Relaxed structures: TaMo3Ge4Si4

In TaMo3Ge4Si4, one Si atom in 8 (next to 3 Ge, 3 Mo, 2 Si and 2 Ta) was replaced by Al, Ga or As. All runs used one cell of 24 atoms, in which the atoms and the lattice relaxed.

TaMo3Ge4Si4 (Pm), relaxed in PBEsol:
{"group": "Pm", "cell": {"a": 6.221, "b": 3.37, "c": 8.563, "beta": 90.02}, "sites": [["Ge", "1a", 0.37, 0, 0.5363], ["Ge", "1a", 0.4354, 0, 0.1275], ["Ge", "1b", 0.0721, 0.5, 0.6268], ["Ge", "1b", 0.1291, 0.5, 0.0381], ["Mo", "1a", 0.2525, 0, 0.828], ["Mo", "1b", 0.2463, 0.5, 0.3251], ["Mo", "1b", 0.7535, 0.5, 0.1744], ["Si", "1a", 0.8587, 0, 0.9622], ["Si", "1a", 0.93, 0, 0.3737], ["Si", "1b", 0.5689, 0.5, 0.8786], ["Si", "1b", 0.6378, 0.5, 0.4537], ["Ta", "1a", 0.7457, 0, 0.6756]]}

TaMo3Ge4Si4 (Pm), relaxed in r2SCAN+rVV10:
{"group": "Pm", "cell": {"a": 6.233, "b": 3.381, "c": 8.574, "beta": 90.0}, "sites": [["Ge", "1a", 0.0738, 0, 0.626], ["Ge", "1a", 0.1283, 0, 0.0377], ["Ge", "1b", 0.3708, 0.5, 0.5359], ["Ge", "1b", 0.4338, 0.5, 0.1263], ["Mo", "1a", 0.2461, 0, 0.3253], ["Mo", "1a", 0.7528, 0, 0.1742], ["Mo", "1b", 0.2528, 0.5, 0.8283], ["Si", "1a", 0.5707, 0, 0.8794], ["Si", "1a", 0.6376, 0, 0.4542], ["Si", "1b", 0.8589, 0.5, 0.9626], ["Si", "1b", 0.9283, 0.5, 0.3746], ["Ta", "1b", 0.7461, 0.5, 0.6756]]}

TaMo3Ge4Si4 (Pm), relaxed in HSE06:
{"group": "Pm", "cell": {"a": 6.236, "b": 3.374, "c": 8.552, "beta": 90.02}, "sites": [["Ge", "1a", 0.0742, 0, 0.627], ["Ge", "1a", 0.1288, 0, 0.0378], ["Ge", "1b", 0.3702, 0.5, 0.5355], ["Ge", "1b", 0.4354, 0.5, 0.1278], ["Mo", "1a", 0.246, 0, 0.3253], ["Mo", "1a", 0.7529, 0, 0.174], ["Mo", "1b", 0.2525, 0.5, 0.8284], ["Si", "1a", 0.5679, 0, 0.8792], ["Si", "1a", 0.6376, 0, 0.4532], ["Si", "1b", 0.8585, 0.5, 0.9632], ["Si", "1b", 0.9306, 0.5, 0.3728], ["Ta", "1b", 0.7454, 0.5, 0.6757]]}

TaMo3Ge4Si4 (Pm), relaxed in HISS:
{"group": "Pm", "cell": {"a": 6.211, "b": 3.357, "c": 8.513, "beta": 90.01}, "sites": [["Ge", "1a", 0.3703, 0, 0.5352], ["Ge", "1a", 0.4352, 0, 0.1274], ["Ge", "1b", 0.0753, 0.5, 0.6263], ["Ge", "1b", 0.1287, 0.5, 0.0377], ["Mo", "1a", 0.2525, 0, 0.8285], ["Mo", "1b", 0.2458, 0.5, 0.3253], ["Mo", "1b", 0.7525, 0.5, 0.1739], ["Si", "1a", 0.8587, 0, 0.9636], ["Si", "1a", 0.9305, 0, 0.373], ["Si", "1b", 0.5678, 0.5, 0.8802], ["Si", "1b", 0.6373, 0.5, 0.4532], ["Ta", "1a", 0.7453, 0, 0.6758]]}

Al substituting for Si (next to 3 Ge, 3 Mo, 2 Si and 2 Ta) in TaMo3Ge4Si4 (Pm), 1 in 8, relaxed in r2SCAN:
24
Lattice="0 -6.7731 0 6.2731 -3.3866 0.0035 0.0046 3.3866 8.6275" pbc="T T T"
Si 0.883 -5.084 0.328
Si 0.883 -1.689 0.328
Al 2.736 -6.773 0.991
Si 2.7 -3.387 1.044
Mo 4.729 -8.5 1.499
Mo 4.729 -5.046 1.499
Ta 1.581 -5.048 2.819
Ta 1.581 -1.725 2.819
Ge 5.783 -6.773 3.227
Ge 5.823 -3.387 3.237
Ge 3.941 -5.074 4
Ge 3.941 -1.699 4
Si 2.281 -3.387 4.725
Si 2.272 0 4.71
Si 0.456 -1.689 5.396
Si 0.456 1.689 5.396
Mo 4.714 -6.773 5.821
Mo 4.729 -3.387 5.826
Mo 1.533 -3.387 7.095
Mo 1.544 0 7.118
Ge 3.544 -5.076 7.546
Ge 3.544 -1.697 7.546
Ge 5.467 -3.387 8.317
Ge 5.48 0 8.287

Al substituting for Si (next to 3 Ge, 3 Mo, 2 Si and 2 Ta) in TaMo3Ge4Si4 (Pm), 1 in 8, relaxed in PBEsol:
24
Lattice="0 -6.7313 0 6.2499 -3.3657 0.0018 0.0022 3.3657 8.6012" pbc="T T T"
Si 0.881 -5.052 0.332
Si 0.881 -1.679 0.332
Al 2.733 -6.731 1
Si 2.702 -3.366 1.046
Mo 4.714 -8.449 1.496
Mo 4.714 -5.013 1.496
Ta 1.576 -5.016 2.808
Ta 1.576 -1.716 2.808
Ge 5.773 -6.731 3.209
Ge 5.816 -3.366 3.22
Ge 3.931 -5.042 3.983
Ge 3.931 -1.689 3.983
Si 2.27 -3.366 4.715
Si 2.261 0 4.698
Si 0.44 -1.68 5.386
Si 0.44 1.68 5.386
Mo 4.694 -6.731 5.804
Mo 4.71 -3.366 5.811
Mo 1.522 -3.366 7.072
Mo 1.531 0 7.092
Ge 3.518 -5.046 7.509
Ge 3.518 -1.686 7.509
Ge 5.439 -3.366 8.286
Ge 5.451 0 8.255

Al substituting for Si (next to 3 Ge, 3 Mo, 2 Si and 2 Ta) in TaMo3Ge4Si4 (Pm), 1 in 8, relaxed in r2SCAN+rVV10:
24
Lattice="0 -6.7525 0 6.2587 -3.3762 0.0026 0.0034 3.3762 8.6151" pbc="T T T"
Si 0.881 -5.068 0.328
Si 0.881 -1.684 0.328
Al 2.729 -6.752 0.989
Si 2.696 -3.376 1.041
Mo 4.719 -8.474 1.498
Mo 4.719 -5.031 1.498
Ta 1.578 -5.032 2.813
Ta 1.578 -1.72 2.813
Ge 5.77 -6.752 3.225
Ge 5.81 -3.376 3.234
Ge 3.933 -5.059 3.993
Ge 3.933 -1.694 3.993
Si 2.276 -3.376 4.718
Si 2.266 0 4.704
Si 0.453 -1.684 5.387
Si 0.453 1.684 5.387
Mo 4.702 -6.752 5.813
Mo 4.717 -3.376 5.819
Mo 1.528 -3.376 7.083
Mo 1.539 0 7.106
Ge 3.533 -5.061 7.535
Ge 3.533 -1.692 7.535
Ge 5.453 -3.376 8.304
Ge 5.465 0 8.274

Al substituting for Si (next to 3 Ge, 3 Mo, 2 Si and 2 Ta) in TaMo3Ge4Si4 (Pm), 1 in 8, relaxed in HSE06:
24
Lattice="0 -6.7424 0 6.2609 -3.3712 0.0003 0.0002 3.3712 8.5924" pbc="T T T"
Si 0.884 -5.061 0.321
Si 0.884 -1.681 0.321
Al 2.742 -6.742 0.991
Si 2.718 -3.371 1.038
Mo 4.721 -8.46 1.488
Mo 4.721 -5.024 1.488
Ta 1.579 -5.021 2.805
Ta 1.579 -1.721 2.805
Ge 5.765 -6.742 3.202
Ge 5.808 -3.371 3.21
Ge 3.937 -5.05 3.982
Ge 3.937 -1.692 3.982
Si 2.278 -3.371 4.717
Si 2.267 0 4.701
Si 0.438 -1.681 5.387
Si 0.438 1.681 5.387
Mo 4.701 -6.742 5.797
Mo 4.715 -3.371 5.803
Mo 1.525 -3.371 7.067
Mo 1.536 0 7.088
Ge 3.525 -5.054 7.5
Ge 3.525 -1.688 7.5
Ge 5.449 -3.371 8.281
Ge 5.462 0 8.251

Al substituting for Si (next to 3 Ge, 3 Mo, 2 Si and 2 Ta) in TaMo3Ge4Si4 (Pm), 1 in 8, relaxed in HISS:
24
Lattice="0 -6.71 0 6.235 -3.355 0.0003 0.0002 3.355 8.5543" pbc="T T T"
Si 0.878 -5.037 0.315
Si 0.878 -1.673 0.315
Al 2.734 -6.71 0.979
Si 2.71 -3.355 1.026
Mo 4.703 -8.419 1.481
Mo 4.703 -5.001 1.481
Ta 1.572 -4.997 2.791
Ta 1.572 -1.713 2.791
Ge 5.732 -6.71 3.192
Ge 5.775 -3.355 3.201
Ge 3.919 -5.026 3.967
Ge 3.919 -1.684 3.967
Si 2.27 -3.355 4.697
Si 2.26 0 4.681
Si 0.437 -1.673 5.363
Si 0.437 1.673 5.363
Mo 4.681 -6.71 5.771
Mo 4.695 -3.355 5.778
Mo 1.522 -3.355 7.035
Mo 1.533 0 7.058
Ge 3.513 -5.03 7.47
Ge 3.513 -1.68 7.47
Ge 5.427 -3.355 8.247
Ge 5.44 0 8.216

Ga substituting for Si (next to 3 Ge, 3 Mo, 2 Si and 2 Ta) in TaMo3Ge4Si4 (Pm), 1 in 8, relaxed in r2SCAN:
24
Lattice="0 -6.7823 0 6.2654 -3.3912 -0.0005 -0.0009 3.3912 8.6254" pbc="T T T"
Si 0.887 -5.085 0.321
Si 0.887 -1.698 0.321
Si 2.696 -3.391 1.04
Ga 2.702 -6.782 1.05
Mo 4.72 -8.511 1.487
Mo 4.72 -5.054 1.487
Ta 1.574 -5.047 2.818
Ta 1.574 -1.735 2.818
Ge 5.77 -6.782 3.218
Ge 5.81 -3.391 3.228
Ge 3.935 -5.081 3.995
Ge 3.935 -1.701 3.995
Si 2.275 -3.391 4.725
Si 2.267 0 4.706
Si 0.454 -1.695 5.394
Si 0.454 1.695 5.394
Mo 4.709 -6.782 5.811
Mo 4.718 -3.391 5.82
Mo 1.531 -3.391 7.092
Mo 1.542 0 7.113
Ge 3.542 -5.085 7.541
Ge 3.542 -1.698 7.541
Ge 5.457 -3.391 8.306
Ge 5.474 0 8.28

Ga substituting for Si (next to 3 Ge, 3 Mo, 2 Si and 2 Ta) in TaMo3Ge4Si4 (Pm), 1 in 8, relaxed in PBEsol:
24
Lattice="0 -6.7391 0 6.2412 -3.3695 -0.002 -0.003 3.3695 8.6004" pbc="T T T"
Si 0.885 -5.054 0.326
Si 0.885 -1.685 0.326
Si 2.697 -3.37 1.043
Ga 2.703 -6.739 1.056
Mo 4.703 -8.457 1.484
Mo 4.703 -5.021 1.484
Ta 1.57 -5.015 2.808
Ta 1.57 -1.724 2.808
Ge 5.759 -6.739 3.202
Ge 5.801 -3.37 3.211
Ge 3.926 -5.048 3.978
Ge 3.926 -1.691 3.978
Si 2.264 -3.37 4.715
Si 2.257 0 4.696
Si 0.438 -1.684 5.383
Si 0.438 1.684 5.383
Mo 4.687 -6.739 5.796
Mo 4.698 -3.37 5.805
Mo 1.518 -3.37 7.07
Mo 1.529 0 7.089
Ge 3.516 -5.052 7.507
Ge 3.516 -1.687 7.507
Ge 5.443 0 8.25
Ge 5.43 -3.37 8.277

Ga substituting for Si (next to 3 Ge, 3 Mo, 2 Si and 2 Ta) in TaMo3Ge4Si4 (Pm), 1 in 8, relaxed in r2SCAN+rVV10:
24
Lattice="0 -6.7618 0 6.2505 -3.3809 -0.0013 -0.002 3.3809 8.6119" pbc="T T T"
Si 0.885 -5.07 0.321
Si 0.885 -1.692 0.321
Ga 2.695 -6.762 1.047
Si 2.692 -3.381 1.037
Mo 4.709 -8.485 1.486
Mo 4.709 -5.039 1.486
Ta 1.571 -5.031 2.811
Ta 1.571 -1.73 2.811
Ge 5.757 -6.762 3.214
Ge 5.797 -3.381 3.225
Ge 3.926 -5.066 3.988
Ge 3.926 -1.696 3.988
Si 2.269 -3.381 4.718
Si 2.261 0 4.699
Si 0.45 -1.69 5.384
Si 0.45 1.69 5.384
Mo 4.697 -6.762 5.803
Mo 4.705 -3.381 5.812
Mo 1.526 -3.381 7.08
Mo 1.536 0 7.1
Ge 3.532 -5.069 7.53
Ge 3.532 -1.693 7.53
Ge 5.442 -3.381 8.292
Ge 5.458 0 8.265

Ga substituting for Si (next to 3 Ge, 3 Mo, 2 Si and 2 Ta) in TaMo3Ge4Si4 (Pm), 1 in 8, relaxed in HSE06:
24
Lattice="0 -6.7512 0 6.2547 -3.3756 -0.0024 -0.0036 3.3756 8.5908" pbc="T T T"
Si 0.887 -5.061 0.315
Si 0.887 -1.69 0.315
Ga 2.715 -6.751 1.043
Si 2.715 -3.376 1.034
Mo 4.715 -8.472 1.479
Mo 4.715 -5.031 1.479
Ta 1.574 -5.019 2.804
Ta 1.574 -1.733 2.804
Ge 5.753 -6.751 3.195
Ge 5.799 -3.376 3.204
Ge 3.933 -5.057 3.979
Ge 3.933 -1.694 3.979
Si 2.272 -3.376 4.718
Si 2.263 0 4.696
Si 0.436 -1.687 5.385
Si 0.436 1.687 5.385
Mo 4.697 -6.751 5.789
Mo 4.706 -3.376 5.798
Mo 1.523 -3.376 7.064
Mo 1.534 0 7.083
Ge 3.524 -5.062 7.497
Ge 3.524 -1.689 7.497
Ge 5.458 0 8.244
Ge 5.441 -3.376 8.272

Ga substituting for Si (next to 3 Ge, 3 Mo, 2 Si and 2 Ta) in TaMo3Ge4Si4 (Pm), 1 in 8, relaxed in HISS:
24
Lattice="0 -6.7184 0 6.2276 -3.3592 -0.0024 -0.0036 3.3592 8.5519" pbc="T T T"
Si 0.881 -5.037 0.309
Si 0.881 -1.682 0.309
Ga 2.702 -6.718 1.029
Si 2.707 -3.359 1.022
Mo 4.694 -8.43 1.472
Mo 4.694 -5.007 1.472
Ta 1.567 -4.993 2.79
Ta 1.567 -1.726 2.79
Ge 5.72 -6.718 3.185
Ge 5.765 -3.359 3.195
Ge 3.915 -5.033 3.964
Ge 3.915 -1.686 3.964
Si 2.264 -3.359 4.698
Si 2.255 0 4.676
Si 0.436 -1.679 5.36
Si 0.436 1.679 5.36
Mo 4.678 -6.718 5.763
Mo 4.685 -3.359 5.772
Mo 1.52 -3.359 7.033
Mo 1.531 0 7.052
Ge 3.511 -5.037 7.466
Ge 3.511 -1.681 7.466
Ge 5.418 -3.359 8.237
Ge 5.435 0 8.21

As substituting for Si (next to 3 Ge, 3 Mo, 2 Si and 2 Ta) in TaMo3Ge4Si4 (Pm), 1 in 8, relaxed in r2SCAN:
24
Lattice="0 -6.8299 0 6.2628 -3.415 -0.0021 -0.0031 3.415 8.5648" pbc="T T T"
Si 0.843 -5.082 0.314
Si 0.843 -1.748 0.314
Si 2.686 -3.415 1.038
As 2.676 -6.83 1.08
Mo 4.682 -8.544 1.464
Mo 4.682 -5.116 1.464
Ta 1.581 -5.111 2.792
Ta 1.581 -1.719 2.792
Ge 5.811 -6.83 3.206
Ge 5.813 -3.415 3.205
Ge 3.939 -5.12 3.979
Ge 3.939 -1.71 3.979
Si 2.267 -3.415 4.676
Si 2.273 0 4.666
Si 0.45 -1.713 5.368
Si 0.45 1.713 5.368
Mo 4.735 -6.83 5.764
Mo 4.726 -3.415 5.768
Mo 1.565 -3.415 7.099
Mo 1.551 0 7.078
Ge 3.559 -5.153 7.433
Ge 3.559 -1.677 7.433
Ge 5.435 -3.415 8.227
Ge 5.468 0 8.244

As substituting for Si (next to 3 Ge, 3 Mo, 2 Si and 2 Ta) in TaMo3Ge4Si4 (Pm), 1 in 8, relaxed in PBEsol:
24
Lattice="0 -6.7901 0 6.2334 -3.3951 -0.0028 -0.004 3.3951 8.5369" pbc="T T T"
Si 0.843 -5.054 0.316
Si 0.843 -1.736 0.316
Si 2.688 -3.395 1.04
As 2.677 -6.79 1.076
Mo 4.663 -8.492 1.464
Mo 4.663 -5.088 1.464
Ta 1.577 -5.083 2.779
Ta 1.577 -1.707 2.779
Ge 5.793 -6.79 3.19
Ge 5.796 -3.395 3.19
Ge 3.927 -5.09 3.963
Ge 3.927 -1.7 3.963
Si 2.254 -3.395 4.664
Si 2.26 0 4.654
Si 0.436 -1.702 5.357
Si 0.436 1.702 5.357
Mo 4.71 -6.79 5.749
Mo 4.701 -3.395 5.753
Mo 1.551 -3.395 7.073
Mo 1.538 0 7.051
Ge 3.528 -5.121 7.4
Ge 3.528 -1.67 7.4
Ge 5.403 -3.395 8.198
Ge 5.434 0 8.214

As substituting for Si (next to 3 Ge, 3 Mo, 2 Si and 2 Ta) in TaMo3Ge4Si4 (Pm), 1 in 8, relaxed in r2SCAN+rVV10:
24
Lattice="0 -6.8113 0 6.2467 -3.4057 -0.0029 -0.0042 3.4057 8.5501" pbc="T T T"
Si 0.842 -5.068 0.313
Si 0.842 -1.743 0.313
Si 2.682 -3.406 1.035
As 2.671 -6.811 1.077
Mo 4.671 -8.519 1.463
Mo 4.671 -5.103 1.463
Ta 1.577 -5.097 2.785
Ta 1.577 -1.714 2.785
Ge 5.796 -6.811 3.202
Ge 5.799 -3.406 3.2
Ge 3.929 -5.106 3.971
Ge 3.929 -1.705 3.971
Si 2.261 -3.406 4.668
Si 2.266 0 4.658
Si 0.446 -1.708 5.358
Si 0.446 1.708 5.358
Mo 4.721 -6.811 5.755
Mo 4.713 -3.406 5.759
Mo 1.559 -3.406 7.085
Mo 1.546 0 7.063
Ge 3.547 -5.139 7.421
Ge 3.547 -1.673 7.421
Ge 5.42 -3.406 8.212
Ge 5.452 0 8.23

As substituting for Si (next to 3 Ge, 3 Mo, 2 Si and 2 Ta) in TaMo3Ge4Si4 (Pm), 1 in 8, relaxed in HSE06:
24
Lattice="0 -6.7992 0 6.2458 -3.3996 -0.0019 -0.0028 3.3996 8.5246" pbc="T T T"
Si 0.846 -5.059 0.309
Si 0.846 -1.74 0.309
Si 2.697 -3.4 1.035
As 2.685 -6.799 1.069
Mo 4.67 -8.503 1.458
Mo 4.67 -5.095 1.458
Ta 1.583 -5.09 2.775
Ta 1.583 -1.709 2.775
Ge 5.797 -6.799 3.184
Ge 5.799 -3.4 3.184
Ge 3.934 -5.097 3.964
Ge 3.934 -1.702 3.964
Si 2.266 0 4.65
Si 2.26 -3.4 4.659
Si 0.432 -1.705 5.356
Si 0.432 1.705 5.356
Mo 4.723 -6.799 5.741
Mo 4.714 -3.4 5.744
Mo 1.546 0 7.043
Mo 1.559 -3.4 7.067
Ge 3.538 -5.128 7.389
Ge 3.538 -1.671 7.389
Ge 5.417 -3.4 8.189
Ge 5.448 0 8.207

As substituting for Si (next to 3 Ge, 3 Mo, 2 Si and 2 Ta) in TaMo3Ge4Si4 (Pm), 1 in 8, relaxed in HISS:
24
Lattice="0 -6.7632 0 6.2205 -3.3816 -0.0022 -0.0032 3.3816 8.4874" pbc="T T T"
Si 0.841 -5.032 0.304
Si 0.841 -1.731 0.304
Si 2.685 -3.382 1.023
As 2.673 -6.763 1.061
Mo 4.65 -8.458 1.451
Mo 4.65 -5.069 1.451
Ta 1.576 -5.063 2.762
Ta 1.576 -1.7 2.762
Ge 5.767 -6.763 3.176
Ge 5.77 -3.382 3.173
Ge 3.917 -5.07 3.948
Ge 3.917 -1.693 3.948
Si 2.253 -3.382 4.638
Si 2.26 0 4.629
Si 0.431 -1.695 5.33
Si 0.431 1.695 5.33
Mo 4.704 -6.763 5.716
Mo 4.696 -3.382 5.718
Mo 1.554 -3.382 7.037
Mo 1.541 0 7.012
Ge 3.527 -5.102 7.362
Ge 3.527 -1.661 7.362
Ge 5.396 -3.382 8.153
Ge 5.427 0 8.173
